Relaxed structures: MgGa3

One point defect at a time was put into MgGa3: Mg vacancy; Mg-on-Ga antisite; H interstitial. The perfect cell has 24 atoms. Its lattice was held, and the atoms relaxed.

A neutral Mg vacancy in MgGa3 (P63/mmc), 24-atom cell, relaxed in r2SCAN (VASP):
{"group": "R32", "cell": {"a": 10.071, "c": 14.723}, "sites": [["Ga", "9d", 0, 0.5068, 0], ["Ga", "9e", 0, 0.8339, 0.5], ["Ga", "18f", 0.0012, 0.8347, 0.1579], ["Ga", "18f", 0.0101, 0.5071, 0.6659], ["Mg", "6c", 0, 0, 0.3266], ["Mg", "9e", 0, 0.3347, 0.5]]}

A neutral Mg vacancy in MgGa3 (P63/mmc), 24-atom cell, relaxed in PBEsol (GPAW):
{"group": "R32", "cell": {"a": 10.169, "c": 14.563}, "sites": [["Ga", "9d", 0, 0.8312, 0], ["Ga", "9e", 0, 0.5074, 0.5], ["Ga", "18f", 0.0002, 0.8349, 0.6597], ["Ga", "18f", 0.0096, 0.5068, 0.1653], ["Mg", "6c", 0, 0, 0.1705], ["Mg", "9d", 0, 0.3332, 0]]}

A neutral Mg-on-Ga antisite in MgGa3 (P63/mmc), 24-atom cell, relaxed in r2SCAN (VASP):
24
Lattice="2.9073 -5.0355 -4.9077 -5.8145 0 -4.9077 2.9073 5.0355 -4.9077" pbc="T T T"
Ga 1.443 -0.852 -11.02
Ga -1.445 -0.843 -10.969
Ga 0.022 1.634 -11.03
Mg -3.033 -1.676 -8.577
Mg 0 -1.665 -8.588
Mg 3.033 -1.676 -8.6
Ga -1.469 0.814 -8.617
Ga 1.469 0.814 -8.56
Mg 0 3.326 -8.588
Ga -2.837 3.454 -8.621
Ga -1.455 -4.182 -8.532
Ga 4.449 0.797 -8.501
Mg -2.932 1.66 -6.267
Ga -1.443 -0.852 -6.157
Ga 1.446 -0.843 -6.208
Ga 1.487 4.241 -6.185
Ga 2.907 -3.394 -6.135
Ga -4.394 -0.795 -6.084
Ga -0.022 1.634 -6.147
Mg 2.907 1.708 -6.135
Mg 0.024 -3.376 -6.002
Ga 1.365 0.797 -3.768
Ga -1.452 0.854 -3.737
Ga -0.071 -1.581 -3.648

A neutral Mg-on-Ga antisite in MgGa3 (P63/mmc), 24-atom cell, relaxed in PBEsol (GPAW):
24
Lattice="2.9354 -5.0843 -4.8542 -5.8708 0 -4.8542 2.9354 5.0843 -4.8542" pbc="T T T"
Ga -1.45 -0.857 -10.888
Ga 1.442 -0.867 -10.918
Ga 0.012 1.65 -10.904
Ga -1.48 -4.216 -8.462
Mg -3.031 -1.677 -8.477
Mg 0 -1.664 -8.495
Mg 3.031 -1.677 -8.512
Ga -1.466 0.84 -8.515
Ga 1.466 0.84 -8.474
Mg 0 3.392 -8.495
Ga -2.889 3.455 -8.503
Ga 4.477 0.822 -8.444
Mg -2.948 1.653 -6.154
Ga 2.935 -3.414 -6.068
Ga -1.442 -0.867 -6.071
Ga 1.45 -0.857 -6.102
Ga -0.012 1.65 -6.086
Mg 2.935 1.705 -6.068
Ga 1.513 4.271 -6.099
Mg 0.013 -3.431 -5.981
Ga -4.449 -0.813 -6.036
Ga 1.394 0.822 -3.692
Ga -1.455 0.869 -3.673
Ga -0.047 -1.629 -3.633

A neutral H interstitial in MgGa3 (P63/mmc), 24-atom cell, relaxed in r2SCAN (VASP):
25
Lattice="2.9073 -5.0355 -4.9077 -5.8145 0 -4.9077 2.9073 5.0355 -4.9077" pbc="T T T"
Ga 1.49 -1.015 -11.243
Ga 0.06 1.194 -11.042
Ga -1.371 -1.015 -10.842
Mg 0.08 3.301 -9.087
Ga -1.379 -4.255 -8.554
Ga 0.076 -1.677 -8.572
Mg 2.967 -1.708 -8.588
Ga 4.413 0.75 -8.639
Ga -1.409 0.781 -8.623
Ga -2.865 3.358 -8.605
Ga 1.521 0.75 -8.538
Mg -2.869 -1.735 -8.09
Ga 0.191 1.783 -6.356
Ga 1.292 4.287 -6.319
Ga -0.93 -0.587 -6.153
Mg 3.102 1.767 -6.205
Mg -0.075 -3.269 -6.064
H -2.848 -0.716 -6.135
Ga -4.765 -0.587 -6.117
Mg -2.848 1.542 -6.135
Ga 1.735 -0.748 -5.95
Ga 2.836 -3.253 -5.913
Ga 1.518 0.881 -3.752
Ga 0.06 -1.527 -3.681
Ga -1.399 0.881 -3.61

A neutral H interstitial in MgGa3 (P63/mmc), 24-atom cell, relaxed in PBEsol (GPAW):
25
Lattice="2.9354 -5.0843 -4.8542 -5.8708 0 -4.8542 2.9354 5.0843 -4.8542" pbc="T T T"
Ga 1.503 -0.974 -11.029
Ga 0.06 1.322 -10.922
Ga -1.383 -0.974 -10.814
Mg 0.065 3.377 -8.876
Ga -1.407 -4.257 -8.471
Ga 0.082 -1.672 -8.508
Mg 2.996 -1.714 -8.495
Ga -1.408 0.827 -8.519
Ga 1.516 0.783 -8.46
Ga 4.476 0.783 -8.53
Ga -2.897 3.412 -8.482
Mg -2.88 -1.707 -8.114
Ga 0.149 1.766 -6.209
Ga 1.323 4.289 -6.205
Ga -4.792 -0.655 -6.054
H -2.875 -0.732 -6.068
Ga -0.959 -0.655 -6.081
Mg -2.875 1.56 -6.068
Mg 3.084 1.751 -6.1
Mg -0.028 -3.333 -6.035
Ga 2.906 -3.318 -5.926
Ga 1.732 -0.795 -5.93
Ga 1.497 0.862 -3.687
Ga 0.06 -1.633 -3.641
Ga -1.376 0.862 -3.594
